Relaxed structures: Sn4S7Te

The amount of Al in Sn4S7Te was varied, by putting it in place of one Sn atom (site 4 of 4) in cells of 48 and 12 atoms. In each cell the atoms and the lattice relaxed.

Sn4S7Te (P3m1), relaxed in LDA (Quantum ESPRESSO):
{"group": "P3m1", "cell": {"a": 3.671, "c": 23.234}, "sites": [["S", "1a", 0, 0, 0.3779], ["S", "1b", "1/3", "2/3", 0.0105], ["S", "1b", "1/3", "2/3", 0.2525], ["S", "1b", "1/3", "2/3", 0.4943], ["S", "1b", "1/3", "2/3", 0.7341], ["S", "1c", "2/3", "1/3", 0.1363], ["S", "1c", "2/3", "1/3", 0.6198], ["Sn", "1a", 0, 0, 0.074], ["Sn", "1a", 0, 0, 0.557], ["Sn", "1c", "2/3", "1/3", 0.3154], ["Sn", "1c", "2/3", "1/3", 0.7968], ["Te", "1a", 0, 0, 0.8814]]}

Al substituting for Sn (site 4 of 4) in Sn4S7Te (P3m1), 6.25% Al, relaxed in r2SCAN+D3(BJ) (VASP):
{"group": "P3m1", "cell": {"a": 7.374, "c": 23.94}, "sites": [["Al", "1a", 0, 0, 0.5596], ["S", "1a", 0, 0, 0.378], ["S", "1b", "1/3", "2/3", 0.1334], ["S", "1b", "1/3", "2/3", 0.6202], ["S", "1c", "2/3", "1/3", 0.0118], ["S", "1c", "2/3", "1/3", 0.2567], ["S", "1c", "2/3", "1/3", 0.4988], ["S", "1c", "2/3", "1/3", 0.7321], ["S", "3d", 0.0003, 0.5001, 0.378], ["S", "3d", 0.1604, 0.3208, 0.5021], ["S", "3d", 0.1667, 0.3333, 0.0118], ["S", "3d", 0.1667, 0.3333, 0.2566], ["S", "3d", 0.1669, 0.3338, 0.7326], ["S", "3d", 0.3225, 0.1612, 0.6175], ["S", "3d", 0.3333, 0.1667, 0.1334], ["Sn", "1a", 0, 0, 0.0733], ["Sn", "1b", "1/3", "2/3", 0.3179], ["Sn", "1b", "1/3", "2/3", 0.7928], ["Sn", "3d", 0, 0.5, 0.0733], ["Sn", "3d", 0.0001, 0.5001, 0.5589], ["Sn", "3d", 0.3333, 0.1667, 0.3179], ["Sn", "3d", 0.3336, 0.1668, 0.7922], ["Te", "1a", 0, 0, 0.8753], ["Te", "3d", 0.5005, 0.0009, 0.8757]]}

Al substituting for Sn (site 4 of 4) in Sn4S7Te (P3m1), 6.25% Al, relaxed in PBE+D3(BJ) (VASP):
{"group": "P3m1", "cell": {"a": 7.368, "c": 23.49}, "sites": [["Al", "1a", 0, 0, 0.5593], ["S", "1a", 0, 0, 0.38], ["S", "1b", "1/3", "2/3", 0.1356], ["S", "1b", "1/3", "2/3", 0.6219], ["S", "1c", "2/3", "1/3", 0.0097], ["S", "1c", "2/3", "1/3", 0.2546], ["S", "1c", "2/3", "1/3", 0.4966], ["S", "1c", "2/3", "1/3", 0.7296], ["S", "3d", 0.0004, 0.5002, 0.38], ["S", "3d", 0.1597, 0.3194, 0.5], ["S", "3d", 0.1667, 0.3333, 0.0096], ["S", "3d", 0.1667, 0.3334, 0.2545], ["S", "3d", 0.1671, 0.3341, 0.7301], ["S", "3d", 0.321, 0.1605, 0.619], ["S", "3d", 0.3333, 0.1666, 0.1356], ["Sn", "1a", 0, 0, 0.0734], ["Sn", "1b", "1/3", "2/3", 0.3178], ["Sn", "1b", "1/3", "2/3", 0.7925], ["Sn", "3d", 0, 0.5, 0.0734], ["Sn", "3d", 0.0002, 0.5001, 0.5586], ["Sn", "3d", 0.3333, 0.1667, 0.3179], ["Sn", "3d", 0.3338, 0.1669, 0.7916], ["Te", "1a", 0, 0, 0.879], ["Te", "3d", 0.5009, 0.0017, 0.8795]]}

Al substituting for Sn (site 4 of 4) in Sn4S7Te (P3m1), 25% Al, relaxed in r2SCAN+D3(BJ) (VASP):
12
Lattice="-1.8319 3.1729 0 -1.8319 -3.1729 0 0 0 23.2772" pbc="T T T"
S -1.832 -1.058 0.236
Sn 0 0 1.714
S -1.832 1.058 3.163
S -1.832 -1.058 6.137
Sn -1.832 1.058 7.61
S 0 0 9.062
S -1.832 -1.058 11.811
Al 0 0 12.993
S -1.832 1.058 14.204
S -1.832 -1.058 16.785
Sn -1.832 1.058 18.237
Te 0 0 20.253

Al substituting for Sn (site 4 of 4) in Sn4S7Te (P3m1), 25% Al, relaxed in PBE+D3(BJ) (VASP):
12
Lattice="-1.8278 3.1659 0 -1.8278 -3.1659 0 0 0 22.8018" pbc="T T T"
S -1.828 -1.055 0.178
Sn 0 0 1.685
S -1.828 1.055 3.156
S -1.828 -1.055 5.959
Sn -1.828 1.055 7.456
S 0 0 8.931
S -1.828 -1.055 11.531
Al 0 0 12.724
S -1.828 1.055 13.956
S -1.828 -1.055 16.361
Sn -1.828 1.055 17.843
Te 0 0 19.93

Al substituting for Sn (site 4 of 4) in Sn4S7Te (P3m1), 25% Al, relaxed in LDA (Quantum ESPRESSO):
12
Lattice="-1.8119 3.1383 0 -1.8119 -3.1383 0 0 0 22.3899" pbc="T T T"
S -1.812 -1.046 0.184
Sn 0 0 1.681
S -1.812 1.046 3.142
S -1.812 -1.046 5.832
Sn -1.812 1.046 7.32
S 0 0 8.787
S -1.812 -1.046 11.291
Al 0 0 12.481
S -1.812 1.046 13.709
S -1.812 -1.046 16.03
Sn -1.812 1.046 17.51
Te 0 0 19.579
